Orthorhombic MnFePt2Ni4 from first principles

The starting structure is that of Ni3Fe (Pm-3m), with 1/2 of the Fe replaced by Mn and 1/3 of the Ni replaced by Pt in one ordered arrangement.

VASP relaxed the cell in LDA, with PBE PAW potentials (Mn_pv, Fe, Ni, Pt), a 500 eV cutoff, Gaussian smearing of 0.1 eV. That geometry also served for PBEsol (Quantum ESPRESSO). A copy was also relaxed with the machine-learned potential PET-OMat-S and r2SCAN (VASP).

Computing times, on virtual CPUs of a shared server
Method | k-points | One run
LDA (VASP) | 10×11×5 | not given
PBEsol (Quantum ESPRESSO) | 10×11×5 | 5.4 min on 12 CPUs
r2SCAN (VASP) | 10×11×5 | not given
PET-OMat-S | n/a | under 1 s on 1 CPU
One run is the wall time to compute the 8-atom cell from scratch, at fixed geometry with those k-points, plus any analysis of its bands, orbitals and charges, which differs between methods.

The density of states is a broadened average over interpolated bands, and can be 20% or more from the value at the Fermi level itself. The formation energy's elemental references include antiferromagnetic fcc Mn. The spins were started parallel, and another order may lie lower.

Property | LDA | PET-OMat-S | r2SCAN | PBEsol
Formation energy (eV/atom) | −0.117 | −0.214 | n/a | n/a
Spin moment per atom (μB) | 1.12 | n/a | 1.35 | 1.19
Volume per atom (Å³) | 11.69 | 12.52 | 12.43 | n/a
Bulk modulus (GPa) | n/a | 156 | n/a | n/a
Density of states at E_F (states/eV per atom) | 0.99 | n/a | 0.44 | 0.77

It has no band gap in LDA.

At 0 K, PET-OMat-S finds no imaginary vibration in a supercell of 32 atoms.

data_MnFePt2Ni4
_symmetry_space_group_name_H-M 'Pmmm'
_symmetry_Int_Tables_number 47
_cell_length_a 3.587
_cell_length_b 3.611
_cell_length_c 7.223
_cell_angle_alpha 90
_cell_angle_beta 90
_cell_angle_gamma 90
loop_
_atom_site_label
_atom_site_fract_x
_atom_site_fract_y
_atom_site_fract_z
Mn1 0 0 0.5
Fe1 0 0 0
Ni1 0.5 0 0.2453
Ni2 0.5 0.5 0
Ni3 0.5 0.5 0.5
Pt1 0 0.5 0.2483